Relaxed structures: Sc2CrH6

One point defect at a time was put into Sc2CrH6: H vacancy; Li interstitial. The perfect cell has 36 atoms. Its lattice was held, and the atoms relaxed.

Sc2CrH6 (Fm-3m), relaxed in r2SCAN:
{"group": "Fm-3m", "cell": {"a": 6.539}, "sites": [["Cr", "4a", 0, 0, 0], ["H", "24e", 0, 0, 0.2563], ["Sc", "8c", 0.25, 0.25, 0.25]]}

Sc2CrH6 (Fm-3m), relaxed in PBEsol:
{"group": "Fm-3m", "cell": {"a": 6.483}, "sites": [["Cr", "4a", 0, 0, 0], ["H", "24e", 0, 0, 0.259], ["Sc", "8c", 0.25, 0.25, 0.25]]}

A neutral H vacancy in Sc2CrH6 (Fm-3m), 36-atom cell, spin-polarized, relaxed in r2SCAN:
{"group": "P4mm", "cell": {"a": 6.539, "c": 6.539}, "sites": [["Cr", "1a", 0, 0, 0.9992], ["Cr", "1b", 0.5, 0.5, 0.0013], ["Cr", "2c", 0, 0.5, 0.4988], ["H", "1a", 0, 0, 0.2555], ["H", "1a", 0, 0, 0.743], ["H", "1b", 0.5, 0.5, 0.7464], ["H", "2c", 0, 0.5, 0.2428], ["H", "2c", 0, 0.5, 0.7554], ["H", "4e", 0, 0.2437, 0.4994], ["H", "4e", 0, 0.2562, 0.0002], ["H", "4f", 0.2437, 0.5, 0.0087], ["H", "4f", 0.2576, 0.5, 0.4933], ["Sc", "4d", 0.248, 0.248, 0.2492], ["Sc", "4d", 0.2507, 0.2507, 0.7497]]}

A neutral H vacancy in Sc2CrH6 (Fm-3m), 36-atom cell, spin-polarized, relaxed in PBEsol:
{"group": "P4mm", "cell": {"a": 6.483, "c": 6.483}, "sites": [["Cr", "1a", 0, 0, 0.9995], ["Cr", "1b", 0.5, 0.5, 0.0003], ["Cr", "2c", 0, 0.5, 0.4988], ["H", "1a", 0, 0, 0.2585], ["H", "1a", 0, 0, 0.7405], ["H", "1b", 0.5, 0.5, 0.7428], ["H", "2c", 0, 0.5, 0.2399], ["H", "2c", 0, 0.5, 0.7581], ["H", "4e", 0, 0.241, 0.4995], ["H", "4e", 0, 0.2589, 0.0009], ["H", "4f", 0.2409, 0.5, 0.0076], ["H", "4f", 0.2602, 0.5, 0.4943], ["Sc", "4d", 0.2483, 0.2483, 0.2493], ["Sc", "4d", 0.2509, 0.2509, 0.7498]]}

A neutral Li interstitial in Sc2CrH6 (Fm-3m), 36-atom cell, relaxed in r2SCAN:
37
Lattice="0 6.5395 0 0 0 6.5395 6.5395 0 0" pbc="T T T"
H 1.652 3.282 0.132
H 0.055 0.015 1.645
H 3.31 0.028 1.563
Sc 1.657 1.623 1.581
Sc 4.988 1.614 1.578
H 3.623 3.266 1.595
H 6.428 3.282 1.571
Sc 1.656 4.963 1.569
Sc 4.982 4.953 1.57
H 1.675 3.347 2.94
Cr 3.319 0.013 3.239
H 4.994 0.077 3.23
H 0.093 1.607 3.24
Cr 0.05 3.283 3.239
Li 3.319 3.283 3.239
H 3.455 4.914 3.213
H 0.006 4.959 3.238
H 1.645 6.489 3.249
H 3.183 1.652 3.266
H 4.964 3.22 3.539
H 0.045 0.012 4.834
Sc 1.657 1.614 4.908
Sc 4.983 1.604 4.909
H 0.211 3.284 4.907
H 3.015 3.3 4.884
Sc 4.982 4.944 4.897
Sc 1.651 4.953 4.9
H 3.329 6.539 4.915
H 4.987 3.285 6.346
Cr 0.05 0.013 6.509
H 1.725 0.018 6.504
H 4.914 0.009 6.514
H 3.323 1.607 6.498
H 0.049 1.69 6.511
Cr 3.319 3.283 6.509
H 0.05 4.876 6.507
H 3.316 4.96 6.52

A neutral Li interstitial in Sc2CrH6 (Fm-3m), 36-atom cell, relaxed in PBEsol:
37
Lattice="0 6.4832 0 0 0 6.4832 6.4832 0 0" pbc="T T T"
H 1.616 3.254 0.084
H 3.287 0.026 1.532
H 6.419 3.255 1.537
H 0.054 0.014 1.649
Sc 1.645 1.609 1.565
Sc 4.944 1.602 1.568
H 3.564 3.24 1.588
Sc 1.646 4.915 1.556
Sc 4.942 4.907 1.561
H 1.668 3.305 2.942
Cr 3.291 0.013 3.211
H 4.969 0.055 3.207
H 0.076 1.576 3.213
H 3.177 1.643 3.243
Cr 0.049 3.255 3.211
Li 3.291 3.255 3.211
H 0.023 4.933 3.21
H 3.405 4.867 3.18
H 1.613 6.454 3.216
H 4.914 3.205 3.481
H 0.045 0.012 4.774
H 3.017 3.27 4.834
H 3.295 0 4.89
Sc 1.64 1.603 4.862
Sc 4.936 1.595 4.866
H 0.162 3.255 4.886
Sc 1.638 4.908 4.855
Sc 4.936 4.901 4.857
H 4.965 3.256 6.338
H 1.728 0.017 6.449
H 3.292 1.576 6.446
Cr 0.049 0.013 6.453
H 4.854 0.01 6.457
H 0.049 1.693 6.455
Cr 3.291 3.255 6.453
H 0.049 4.817 6.451
H 3.29 4.934 6.46
